Relaxed structures: BaY2O4

In BaY2O4, a fraction x of the Ba atoms was replaced by Sr. Every composition used one cell of 14 atoms with 2 of these sites, and the atoms and the lattice relaxed.

BaY2O4 (Fd-3m), relaxed in GAM (VASP):
{"group": "Fd-3m", "origin": 2, "cell": {"a": 10.048}, "sites": [["Ba", "8b", 0.125, 0.125, 0.625], ["O", "32e", 0.0205, 0.0205, 0.2295], ["Y", "16c", 0, 0, 0]]}

BaY2O4 (Fd-3m), relaxed in LAK (VASP):
{"group": "Fd-3m", "origin": 2, "cell": {"a": 10.043}, "sites": [["Ba", "8b", 0.125, 0.125, 0.625], ["O", "32e", 0.0206, 0.0206, 0.2294], ["Y", "16c", 0, 0, 0]]}

BaSrY4O8 (F-43m), relaxed in PBEsol (our DFT code):
{"group": "F-43m", "cell": {"a": 9.801}, "sites": [["Ba", "4a", 0, 0, 0], ["O", "16e", 0.1083, 0.1083, 0.3917], ["O", "16e", 0.1455, 0.1455, 0.8545], ["Sr", "4c", 0.25, 0.25, 0.25], ["Y", "16e", 0.1252, 0.1252, 0.6252]]}

BaSrY4O8 (F-43m), relaxed in r2SCAN (our DFT code):
{"group": "F-43m", "cell": {"a": 9.87}, "sites": [["Ba", "4a", 0, 0, 0], ["O", "16e", 0.1082, 0.1082, 0.6082], ["O", "16e", 0.1457, 0.1457, 0.1457], ["Sr", "4d", 0.25, 0.25, 0.75], ["Y", "16e", 0.1252, 0.1252, 0.3748]]}

BaSrY4O8 (F-43m), relaxed in LDA (GPAW):
{"group": "F-43m", "cell": {"a": 9.71}, "sites": [["Ba", "4a", 0, 0, 0], ["O", "16e", 0.108, 0.108, 0.608], ["O", "16e", 0.1462, 0.1462, 0.1462], ["Sr", "4d", 0.25, 0.25, 0.75], ["Y", "16e", 0.1252, 0.1252, 0.3748]]}

BaSrY4O8 (F-43m), relaxed in GAM (VASP):
{"group": "F-43m", "cell": {"a": 9.961}, "sites": [["Ba", "4a", 0, 0, 0], ["O", "16e", 0.1081, 0.1081, 0.3919], ["O", "16e", 0.1456, 0.1456, 0.8544], ["Sr", "4c", 0.25, 0.25, 0.25], ["Y", "16e", 0.1253, 0.1253, 0.6253]]}

BaSrY4O8 (F-43m), relaxed in LAK (VASP):
{"group": "F-43m", "cell": {"a": 9.955}, "sites": [["Ba", "4a", 0, 0, 0], ["O", "16e", 0.1081, 0.1081, 0.6081], ["O", "16e", 0.1457, 0.1457, 0.1457], ["Sr", "4d", 0.25, 0.25, 0.75], ["Y", "16e", 0.1252, 0.1252, 0.3748]]}

BaSrY4O8 (F-43m), relaxed in WC (SIESTA):
{"group": "F-43m", "cell": {"a": 9.832}, "sites": [["Ba", "4a", 0, 0, 0], ["O", "16e", 0.108, 0.108, 0.392], ["O", "16e", 0.1458, 0.1458, 0.8542], ["Sr", "4c", 0.25, 0.25, 0.25], ["Y", "16e", 0.1252, 0.1252, 0.6252]]}

SrY2O4 (Fd-3m), relaxed in GAM (VASP):
{"group": "Fd-3m", "origin": 2, "cell": {"a": 9.87}, "sites": [["O", "32e", 0.0171, 0.0171, 0.7329], ["Sr", "8a", 0.125, 0.125, 0.125], ["Y", "16d", 0, 0, 0.5]]}
